Relaxed structures: Zr3NbC4

One point defect at a time was put into Zr3NbC4: C vacancy (next to 3 Nb and 3 Zr); Zr vacancy (site 2 of 2); Nb-on-Zr antisite (site 2 of 2). The perfect cell has 32 atoms. Its lattice was held, and the atoms relaxed.

A neutral C vacancy (next to 3 Nb and 3 Zr) in Zr3NbC4 (R-3m), 32-atom cell, relaxed in PBE (VASP):
{"group": "R3m", "cell": {"a": 6.572, "c": 32.249}, "sites": [["C", "3a", 0, 0, 0.128], ["C", "3a", 0, 0, 0.3757], ["C", "3a", 0, 0, 0.6225], ["C", "9b", 0.0007, 0.5003, 0.3758], ["C", "9b", 0.0021, 0.501, 0.6238], ["C", "9b", 0.1668, 0.3335, 0.2057], ["C", "9b", 0.1681, 0.3361, 0.4617], ["Nb", "3a", 0, 0, 0.5007], ["Nb", "9b", 0.175, 0.3501, 0.8318], ["Zr", "3a", 0, 0, 0.2488], ["Zr", "3a", 0, 0, 0.7521], ["Zr", "3a", 0, 0, 0.9996], ["Zr", "9b", 0.0015, 0.5007, 0.0007], ["Zr", "9b", 0.0076, 0.5038, 0.2498], ["Zr", "9b", 0.1673, 0.3347, 0.0842]]}

A neutral Zr vacancy (site 2 of 2) in Zr3NbC4 (R-3m), 32-atom cell, relaxed in PBE (VASP):
{"group": "R-3m", "cell": {"a": 6.572, "c": 32.249}, "sites": [["C", "6c", 0, 0, 0.1273], ["C", "6c", 0, 0, 0.3751], ["C", "18h", 0.0004, 0.5002, 0.1284], ["C", "18h", 0.0105, 0.5053, 0.3781], ["Nb", "3b", 0, 0, 0.5], ["Nb", "9d", 0, 0.5, 0.5], ["Zr", "6c", 0, 0, 0.2489], ["Zr", "9e", 0, 0.5, 0], ["Zr", "18h", 0.0043, 0.5022, 0.7496]]}

A neutral Nb-on-Zr antisite (site 2 of 2) in Zr3NbC4 (R-3m), 32-atom cell, relaxed in PBE (VASP):
{"group": "R-3m", "cell": {"a": 6.572, "c": 32.249}, "sites": [["C", "6c", 0, 0, 0.1275], ["C", "6c", 0, 0, 0.3757], ["C", "18h", 0.0006, 0.5003, 0.8725], ["C", "18h", 0.0065, 0.5032, 0.6252], ["Nb", "3a", 0, 0, 0], ["Nb", "3b", 0, 0, 0.5], ["Nb", "9d", 0, 0.5, 0.5], ["Zr", "6c", 0, 0, 0.2492], ["Zr", "9e", 0, 0.5, 0], ["Zr", "18h", 0.0005, 0.5003, 0.7511]]}
